TaWMo10 (I4/mmm)

This crystal was modelled from WMo5 (Pmmm; itself made from Mo by substitution) by replacing 50% of the W by Ta in an ordered pattern.

Method
Structure relaxed by PBEsol in the program VASP. Relaxed separately: the machine-learned potential PET-OMAD-S.

Computing times, on virtual CPUs of a shared server
Method | k-points | One run
PBEsol (VASP) | 7×7×7 | 4 min on 2 CPUs
PET-OMAD-S | n/a | under 1 s on 1 CPU
One run is the wall time to compute the 12-atom cell from scratch, at fixed geometry with those k-points, plus any analysis of its bands, orbitals and charges, which differs between methods.

The density of states is a broadened average over interpolated bands, and can be 20% or more from the value at the Fermi level itself.

Properties
Property | PBEsol | PET-OMAD-S
Formation energy (eV/atom) | −0.048 | −0.041
Volume per atom (Å³) | 15.55 | 15.52
Bulk modulus (GPa) | n/a | 256
Density of states within 0.4 eV of E_F (states/eV per atom) | 0.57 | n/a

It has no band gap in PBEsol, and the states at the Fermi level are mainly Mo d.

Stability
At 0 K, PET-OMAD-S finds no imaginary vibration in a supercell of 48 atoms. Its PBEsol energy of mixing from WMo5 and TaMo5 in the P4/mmm structure is −4 meV/atom.

Structure
The crystal is tetragonal (I4/mmm). Its primitive cell in fractional coordinates:
a, b, c = 4.447, 4.447, 9.943 Å; α, β, γ = 102.92°, 102.92°, 90°
Mo 0.0847 0.5847 0.1694
Mo 0.5847 0.0847 0.1694
Mo 0.1669 0.1669 0.3338
Mo 0.6673 0.6673 0.3347
Mo 0.25 0.75 0.5
Mo 0.75 0.25 0.5
Mo 0.3327 0.3327 0.6653
Mo 0.8331 0.8331 0.6662
Mo 0.4153 0.9153 0.8306
Mo 0.9153 0.4153 0.8306
Ta 0 0 0
W 0.5 0.5 0